Relaxed structures: BaTiO3

In BaTiO3, one Ti atom in 6 (site 1 of 2) was replaced by Li, Pd or Pt. All runs used one cell of 30 atoms, in which the atoms and the lattice relaxed.

Li substituting for Ti (site 1 of 2) in BaTiO3 (C2221), 1 in 6, spin-polarized, relaxed in PBEsol:
{"group": "C2", "cell": {"a": 9.881, "b": 5.711, "c": 14.077, "beta": 90.01}, "sites": [["Ba", "4c", 0.0002, 0.0014, 0.7418], ["Ba", "4c", 0.1665, 0.5049, 0.0949], ["Ba", "4c", 0.1667, 0.499, 0.4125], ["Li", "2b", 0, 0.9991, 0.5], ["O", "4c", 0.0166, 0.4959, 0.7569], ["O", "4c", 0.0826, 0.2452, 0.9214], ["O", "4c", 0.0832, 0.7486, 0.9213], ["O", "4c", 0.0858, 0.7425, 0.5887], ["O", "4c", 0.0859, 0.2565, 0.5876], ["O", "4c", 0.1653, 0.9975, 0.0785], ["O", "4c", 0.1711, 0.9995, 0.4118], ["O", "4c", 0.2416, 0.2727, 0.7561], ["O", "4c", 0.2433, 0.7246, 0.7576], ["Ti", "2a", 0, 0.011, 0], ["Ti", "4c", "1/6", 0.4986, 0.6516], ["Ti", "4c", 0.1671, 0.5082, 0.8488]]}

Li substituting for Ti (site 1 of 2) in BaTiO3 (C2221), 1 in 6, spin-polarized, relaxed in r2SCAN:
{"group": "C2", "cell": {"a": 9.909, "b": 5.829, "c": 14.352, "beta": 90.49}, "sites": [["Ba", "4c", 0.005, 0.9986, 0.2574], ["Ba", "4c", 0.1631, 0.4886, 0.9078], ["Ba", "4c", 0.1657, 0.4988, 0.5828], ["Li", "2b", 0, 0.999, 0.5], ["O", "4c", 0.0292, 0.5353, 0.2417], ["O", "4c", 0.0864, 0.2556, 0.0802], ["O", "4c", 0.087, 0.7565, 0.0736], ["O", "4c", 0.0881, 0.2581, 0.4077], ["O", "4c", 0.0943, 0.7351, 0.4157], ["O", "4c", 0.1608, 0.0078, 0.9192], ["O", "4c", 0.1673, 0.0029, 0.5897], ["O", "4c", 0.2301, 0.731, 0.2427], ["O", "4c", 0.2472, 0.279, 0.2408], ["Ti", "2a", 0, 0.9703, 0], ["Ti", "4c", 0.1694, 0.4937, 0.3496], ["Ti", "4c", 0.1774, 0.4743, 0.1496]]}

Pd substituting for Ti (site 1 of 2) in BaTiO3 (C2221), 1 in 6, relaxed in PBEsol:
{"group": "C2", "cell": {"a": 9.862, "b": 5.694, "c": 13.863, "beta": 90.0}, "sites": [["Ba", "4c", 0, 0, 0.7477], ["Ba", "4c", 0.1667, 0.5018, 0.0983], ["Ba", "4c", 0.1667, 0.4995, 0.4058], ["O", "4c", 0.0171, 0.4998, 0.7501], ["O", "4c", 0.0825, 0.2472, 0.9194], ["O", "4c", 0.0827, 0.7516, 0.9195], ["O", "4c", 0.0835, 0.25, 0.5817], ["O", "4c", 0.0836, 0.7488, 0.5817], ["O", "4c", 0.1652, 0.9997, 0.0806], ["O", "4c", 0.1671, 0.9995, 0.4183], ["O", "4c", 0.2414, 0.2755, 0.75], ["O", "4c", 0.2415, 0.7242, 0.7503], ["Pd", "2b", 0, 0.9993, 0.5], ["Ti", "2a", 0, 0.0034, 0], ["Ti", "4c", 0.1667, 0.4987, 0.6546], ["Ti", "4c", 0.1667, 0.5024, 0.8473]]}

Pd substituting for Ti (site 1 of 2) in BaTiO3 (C2221), 1 in 6, relaxed in r2SCAN:
{"group": "C2", "cell": {"a": 9.937, "b": 5.741, "c": 13.954, "beta": 90.03}, "sites": [["Ba", "4c", 0.0001, 0, 0.7476], ["Ba", "4c", 0.1665, 0.5065, 0.0979], ["Ba", "4c", 0.1667, 0.4978, 0.4063], ["O", "4c", 0.0188, 0.4992, 0.7503], ["O", "4c", 0.0821, 0.2457, 0.9196], ["O", "4c", 0.0834, 0.7497, 0.9196], ["O", "4c", 0.0836, 0.2488, 0.5817], ["O", "4c", 0.0838, 0.7468, 0.5818], ["O", "4c", 0.1651, 0.9993, 0.0804], ["O", "4c", 0.1673, 0.9981, 0.4183], ["O", "4c", 0.241, 0.2771, 0.7493], ["O", "4c", 0.2412, 0.7219, 0.7512], ["Pd", "2b", 0, 0.9972, 0.5], ["Ti", "2a", 0, 0.0131, 0], ["Ti", "4c", 0.1667, 0.4946, 0.6549], ["Ti", "4c", 0.1671, 0.5094, 0.8474]]}

Pt substituting for Ti (site 1 of 2) in BaTiO3 (C2221), 1 in 6, relaxed in PBEsol:
{"group": "C2", "cell": {"a": 9.871, "b": 5.701, "c": 13.873, "beta": 90.02}, "sites": [["Ba", "4c", 0, 0.0002, 0.7489], ["Ba", "4c", 0.1666, 0.5052, 0.0981], ["Ba", "4c", "1/6", 0.4985, 0.4043], ["O", "4c", 0.0172, 0.4993, 0.7503], ["O", "4c", 0.0823, 0.246, 0.9193], ["O", "4c", 0.083, 0.7505, 0.9196], ["O", "4c", 0.0835, 0.2492, 0.5817], ["O", "4c", 0.0837, 0.7472, 0.5817], ["O", "4c", 0.1651, 0.9993, 0.0806], ["O", "4c", 0.1673, 0.9985, 0.4183], ["O", "4c", 0.2415, 0.2752, 0.7497], ["O", "4c", 0.2417, 0.724, 0.7509], ["Pt", "2b", 0, 0.998, 0.5], ["Ti", "2a", 0, 0.0098, 0], ["Ti", "4c", "1/6", 0.4962, 0.6547], ["Ti", "4c", 0.1669, 0.507, 0.8471]]}

Pt substituting for Ti (site 1 of 2) in BaTiO3 (C2221), 1 in 6, relaxed in r2SCAN:
{"group": "C2", "cell": {"a": 9.942, "b": 5.746, "c": 13.958, "beta": 90.05}, "sites": [["Ba", "4c", 0.0002, 0, 0.7486], ["Ba", "4c", 0.1664, 0.507, 0.0977], ["Ba", "4c", 0.1666, 0.4978, 0.4051], ["O", "4c", 0.0189, 0.499, 0.7504], ["O", "4c", 0.082, 0.2454, 0.9196], ["O", "4c", 0.0835, 0.7493, 0.9194], ["O", "4c", 0.0837, 0.2491, 0.5817], ["O", "4c", 0.0839, 0.7462, 0.5817], ["O", "4c", 0.165, 0.9993, 0.0804], ["O", "4c", 0.1676, 0.998, 0.4184], ["O", "4c", 0.2411, 0.277, 0.7492], ["O", "4c", 0.2413, 0.7219, 0.7513], ["Pt", "2b", 0, 0.9972, 0.5], ["Ti", "2a", 0, 0.0142, 0], ["Ti", "4c", 0.1667, 0.4942, 0.655], ["Ti", "4c", 0.1672, 0.5101, 0.8472]]}
